Orthorhombic EuRu2CP from first principles

The starting structure is that of CeRu2CP (Cmcm), with Ce replaced by Eu.

Method
VASP relaxed the atoms and the lattice in PBE+U, with PBE PAW potentials (C, P, Ru_pv, Eu), a 520 eV cutoff, Gaussian smearing of 0.1 eV, U = 6 eV on Eu f and 7×4×3 k-points along the computed cell's own vectors. The spins are collinear and spin–orbit coupling is left out, so no moment has an orbital part. An atom's moment is the part within a sphere round it, so the atoms' moments needn't add up to the cell's. In a test, a search of spin orders like the one below ended with antiparallel spins for three in four known antiferromagnets, and with parallel ones for seven in eight ferromagnets.

Computing times, on virtual CPUs of a shared server
Method | k-points | Work | Runs | Total CPU time
PBE+U (VASP) | 7×4×3 | 1 cell of 20 atoms, relaxed | 9 | 65 h
A total includes any relaxation, mostly from another method's geometry, and further runs for band edges, spin states, other properties or references, whose cells and meshes can differ.

The PBE+U formation energy is against the pure elements, each relaxed by the same method, and has no fitted corrections. In a test on known compounds, such values lay typically 0.05 eV per atom from measured enthalpies, and over 0.18 in one case of ten. It doesn't show whether the crystal is stable against other compounds.

Results
Net spin moment of the 20-atom cell: PBE+U gives 0.00 μB
Formation energy: PBE+U gives −0.445 eV/atom
Volume: PBE+U gives 15.40 Å³ per atom

In PBE+U the state given has antiparallel spins that cancel, and no gap or one of under 0.1 eV. Its spins started with sizes of 7 μB on Eu. The cell was doubled to hold this order. The crystal was first relaxed from a start with parallel spins, and two other patterns of signs were then tried at that geometry. The lower lay 1 meV per atom of Eu below the first state, so it was relaxed in its turn and is the one given. The first had parallel spins, with a net moment of 27.76 μB for this cell. So small a difference leaves the true order open. The relaxation kept the symmetry of the atoms and their starting spins. Any distortions of under 0.02 Å were then averaged out.

Structure
The crystal is orthorhombic (Cmcm). Its 20-atom cell in fractional coordinates:
a, b, c = 3.933, 7.161, 10.937 Å; α, β, γ = 90°, 90°, 90°
C 0.5 0 0
C 0.5 0.5 0
C 0 0 0.5
C 0 0.5 0.5
P 0.5 0.75 0.7303
P 0.5 0.25 0.2697
P 0 0.75 0.2303
P 0 0.25 0.7697
Ru 0.5 0.4443 0.8328
Ru 0.5 0.5557 0.1672
Ru 0.5 0.0557 0.8328
Ru 0.5 0.9443 0.1672
Ru 0 0.4443 0.3328
Ru 0 0.5557 0.6672
Ru 0 0.0557 0.3328
Ru 0 0.9443 0.6672
Eu 0.5 0.75 0.4541
Eu 0.5 0.25 0.5459
Eu 0 0.75 0.9541
Eu 0 0.25 0.0459

Spin moments in μB, in the same order of atoms:
PBE+U: 0.01 0.01 −0.01 −0.01 0.00 0.00 0.00 0.00 0.01 0.01 0.01 0.01 −0.01 −0.01 −0.01 −0.01 6.62 6.62 −6.62 −6.62